Relaxed structures: CsMg4P2As

In CsMg4P2As, one As atom in 4 was replaced by Si, Ge or Te. All runs used one cell of 32 atoms, in which the atoms and the lattice relaxed.

Si substituting for As in CsMg4P2As (P4/mmm), 1 in 4, spin-polarized, relaxed in r2SCAN (VASP):
{"group": "I4/mmm", "cell": {"a": 8.816, "c": 21.318}, "sites": [["As", "2b", 0, 0, 0.5], ["As", "4c", 0, 0.5, 0], ["Cs", "4d", 0, 0.5, 0.25], ["Cs", "4e", 0, 0, 0.2488], ["Mg", "16n", 0, 0.2479, 0.0781], ["Mg", "16n", 0, 0.2502, 0.421], ["P", "16m", 0.2494, 0.2494, 0.363], ["Si", "2a", 0, 0, 0]]}

Si substituting for As in CsMg4P2As (P4/mmm), 1 in 4, spin-polarized, relaxed in PBEsol (VASP):
{"group": "I4/mmm", "cell": {"a": 8.788, "c": 20.95}, "sites": [["As", "2b", 0, 0, 0.5], ["As", "4c", 0, 0.5, 0], ["Cs", "4d", 0, 0.5, 0.25], ["Cs", "4e", 0, 0, 0.2488], ["Mg", "16n", 0, 0.2476, 0.0795], ["Mg", "16n", 0, 0.2502, 0.4195], ["P", "16m", 0.2495, 0.2495, 0.3591], ["Si", "2a", 0, 0, 0]]}

Ge substituting for As in CsMg4P2As (P4/mmm), 1 in 4, spin-polarized, relaxed in r2SCAN (VASP):
{"group": "I4/mmm", "cell": {"a": 8.821, "c": 21.317}, "sites": [["As", "2b", 0, 0, 0.5], ["As", "4c", 0, 0.5, 0], ["Cs", "4d", 0, 0.5, 0.25], ["Cs", "4e", 0, 0, 0.2487], ["Ge", "2a", 0, 0, 0], ["Mg", "16n", 0, 0.2485, 0.0784], ["Mg", "16n", 0, 0.25, 0.4211], ["P", "16m", 0.2492, 0.2492, 0.363]]}

Ge substituting for As in CsMg4P2As (P4/mmm), 1 in 4, spin-polarized, relaxed in PBEsol (VASP):
{"group": "I4/mmm", "cell": {"a": 8.792, "c": 20.969}, "sites": [["As", "2b", 0, 0, 0.5], ["As", "4c", 0, 0.5, 0], ["Cs", "4d", 0, 0.5, 0.25], ["Cs", "4e", 0, 0, 0.2487], ["Ge", "2a", 0, 0, 0], ["Mg", "16n", 0, 0.2483, 0.0798], ["Mg", "16n", 0, 0.25, 0.4196], ["P", "16m", 0.2493, 0.2493, 0.3591]]}

Te substituting for As in CsMg4P2As (P4/mmm), 1 in 4, relaxed in r2SCAN (VASP):
{"group": "I4/mmm", "cell": {"a": 8.857, "c": 21.556}, "sites": [["As", "2b", 0, 0, 0.5], ["As", "4c", 0, 0.5, 0], ["Cs", "4d", 0, 0.5, 0.25], ["Cs", "4e", 0, 0, 0.2512], ["Mg", "16n", 0, 0.248, 0.4212], ["Mg", "16n", 0, 0.2644, 0.0856], ["P", "16m", 0.2475, 0.2475, 0.3624], ["Te", "2a", 0, 0, 0]]}

Te substituting for As in CsMg4P2As (P4/mmm), 1 in 4, relaxed in PBEsol (VASP):
{"group": "I4/mmm", "cell": {"a": 8.826, "c": 21.222}, "sites": [["As", "2b", 0, 0, 0.5], ["As", "4c", 0, 0.5, 0], ["Cs", "4d", 0, 0.5, 0.25], ["Cs", "4e", 0, 0, 0.2512], ["Mg", "16n", 0, 0.248, 0.4199], ["Mg", "16n", 0, 0.2636, 0.087], ["P", "16m", 0.2473, 0.2473, 0.3588], ["Te", "2a", 0, 0, 0]]}
